Computed properties of AlIn3As2Sb2 (Fmm2)

This crystal was built from Ga2AsSb (P-4m2; itself made from GaAs by substitution) by replacing Ga by In, then replacing 25% of the In by Al in an ordered pattern.

Method
Quantum ESPRESSO relaxed the cell in PBEsol, with GBRV 1.5 ultrasoft PBEsol pseudopotentials, cutoffs of 50 Ry for the orbitals and 400 Ry for the density, and Gaussian smearing of 0.02 eV. That geometry also served for r2SCAN+D3(BJ) (VASP). A copy was also relaxed with the machine-learned potential PET-OMAD-S+D3(BJ).

Computing times, on virtual CPUs of a shared server
Method | k-points | One run
PBEsol (Quantum ESPRESSO) | 4×4×4 | 3.9 min on 8 CPUs
r2SCAN+D3(BJ) (VASP) | 4×4×4 | not given
HSE06 (VASP) | 3×3×3 | not given
PET-OMAD-S+D3(BJ) | n/a | under 1 s on 1 CPU
One run is the wall time to compute the 8-atom cell from scratch, at fixed geometry with those k-points, plus any analysis of its bands, orbitals and charges, which differs between methods.

Structure
The crystal is orthorhombic (Fmm2). Its primitive cell in JSON:
{"lattice_angstrom": [[-4.366, -4.3995, 0.0], [-4.366, 4.3995, 0.0], [0.0, -4.3995, -6.2069]], "species": ["Al", "In", "In", "In", "As", "As", "Sb", "Sb"], "fractional": [[0.6137, 0.8863, 0.2727], [0.1198, 0.3802, 0.2603], [0.884, 0.116, 0.732], [0.384, 0.616, 0.732], [0.744, 0.2354, 0.4914], [0.2646, 0.756, 0.4914], [0.9819, 0.5181, 0.01], [0.5081, 0.9919, 0.01]]}

Properties
Property | Method and value
Band gap (eV) | PBEsol gives 0.00, r2SCAN+D3(BJ) gives 0.29
Formation energy (eV/atom) | PBEsol gives −0.146, PET-OMAD-S+D3(BJ) gives −0.073
Volume per atom (Å³) | PBEsol gives 29.81, PET-OMAD-S+D3(BJ) gives 28.85
Bulk modulus (GPa) | PET-OMAD-S+D3(BJ) gives 54

It has no band gap in PBEsol.

Stability
At 0 K, PET-OMAD-S+D3(BJ) finds no imaginary vibration in a supercell of 64 atoms.